Relaxed structures from a DFT study of interstitial C in InP (F-43m)

They can include metastable forms and reference structures, such as a clean host or a free molecule. Learned potentials proposed many of the starting structures, and made any amorphous part.

A periodic cell (CIn27P27, charge +1, net moment 1 μB), relaxed in HSE06:
55
Lattice="-8.8286 0 8.8286 0 8.8286 8.8286 -8.8286 8.8286 0" pbc="T T T"
In -5.723 3.063 2.9
In -11.731 8.837 2.925
In -5.983 8.835 2.922
P -7.398 7.342 4.419
P -10.281 10.307 4.405
P -4.332 4.467 4.454
In -5.902 5.899 5.869
In -8.857 8.823 5.892
In -11.695 11.803 5.899
In -6.048 11.845 5.923
In -14.552 8.814 5.977
P -7.361 4.416 7.345
P -4.344 7.31 7.298
P -10.319 7.341 7.37
P -7.402 10.262 7.409
P -13.152 10.35 7.409
P -10.186 13.239 7.353
In -5.725 8.86 8.708
In -6.039 14.665 8.746
In -5.901 2.951 8.816
In -8.825 5.908 8.824
In -11.876 8.723 8.832
In -11.701 14.696 8.792
In -8.886 11.614 8.991
P -7.036 7.218 10.135
P -13.43 7.314 10.23
P -13.165 13.182 10.243
P -10.316 4.447 10.268
P -16.231 10.325 10.265
P -4.353 10.314 10.273
P -7.396 13.188 10.323
P -10.279 16.182 10.278
P -10.5 9.991 10.579
In -11.892 5.897 11.642
In -8.855 2.975 11.742
C -9.928 8.817 11.765
In -7.825 8.839 11.78
In -14.55 14.619 11.777
In -8.855 14.703 11.771
In -11.886 11.736 11.852
P -10.571 7.645 12.92
P -10.318 13.196 13.219
P -16.236 13.324 13.184
P -13.174 16.172 13.244
P -13.446 10.347 13.269
P -7.029 10.481 13.39
In -8.913 6.076 14.529
In -11.899 8.929 14.671
In -8.829 11.777 14.693
In -11.759 14.671 14.727
P -10.316 10.294 16.12
P -16.228 16.229 16.102
P -13.294 13.236 16.173
In -8.852 8.854 17.617
In -11.753 11.799 17.601

A periodic cell (CIn27P27, charge +1, net moment 1 μB), relaxed in DD-RSH-CAM:
55
Lattice="-8.8286 0 8.8286 0 8.8286 8.8286 -8.8286 8.8286 0" pbc="T T T"
In -5.719 3.069 2.901
In -11.731 8.837 2.926
In -5.985 8.835 2.923
P -7.398 7.34 4.419
P -10.28 10.308 4.405
P -4.326 4.471 4.458
In -5.903 5.897 5.87
In -8.857 8.822 5.892
In -11.688 11.805 5.902
In -6.06 11.848 5.927
In -14.546 8.815 5.982
P -7.365 4.416 7.343
P -4.339 7.307 7.295
P -10.321 7.342 7.37
P -7.407 10.261 7.414
P -13.146 10.355 7.414
P -10.172 13.24 7.352
In -5.722 8.857 8.704
In -6.048 14.661 8.743
In -5.902 2.952 8.815
In -8.828 5.907 8.825
In -11.877 8.718 8.835
In -11.694 14.693 8.789
In -8.895 11.604 9.002
P -7.032 7.213 10.13
P -13.439 7.312 10.228
P -13.158 13.179 10.239
P -10.319 4.446 10.269
P -16.233 10.326 10.263
P -4.355 10.312 10.274
P -7.4 13.185 10.324
P -10.279 16.183 10.278
P -10.5 9.985 10.585
In -11.894 5.9 11.639
In -8.855 2.976 11.742
C -9.915 8.819 11.765
In -7.807 8.839 11.783
In -14.545 14.614 11.775
In -8.856 14.702 11.771
In -11.888 11.732 11.855
P -10.568 7.652 12.912
P -10.32 13.196 13.219
P -16.239 13.33 13.182
P -13.175 16.172 13.243
P -13.455 10.352 13.272
P -7.02 10.489 13.398
In -8.919 6.087 14.519
In -11.9 8.931 14.666
In -8.833 11.774 14.691
In -11.761 14.669 14.728
P -10.319 10.294 16.119
P -16.23 16.232 16.098
P -13.297 13.235 16.173
In -8.853 8.853 17.616
In -11.756 11.798 17.602
